Relaxed structures: CoFe

The crystal structure of CoFe at 7.5 GPa was changed from CsCl type to P4/mmm or CuPt type. The composition was held, and the atoms and the lattice relaxed at 7.5 GPa within each structure's symmetry.

CoFe (Pm-3m), at 7.5 GPa, spin-polarized, relaxed in PBE (VASP):
{"group": "Pm-3m", "cell": {"a": 2.807}, "sites": [["Co", "1b", 0.5, 0.5, 0.5], ["Fe", "1a", 0, 0, 0]]}

CoFe (P4/mmm), at 7.5 GPa, spin-polarized, relaxed in PBE (VASP):
{"group": "P4/mmm", "cell": {"a": 2.811, "c": 2.798}, "sites": [["Co", "1d", 0.5, 0.5, 0.5], ["Fe", "1a", 0, 0, 0]]}

CoFe (R-3m), at 7.5 GPa, spin-polarized, relaxed in PBE (VASP):
{"group": "R-3m", "cell": {"a": 2.495, "c": 12.143}, "sites": [["Co", "3b", 0, 0, 0.5], ["Fe", "3a", 0, 0, 0]]}
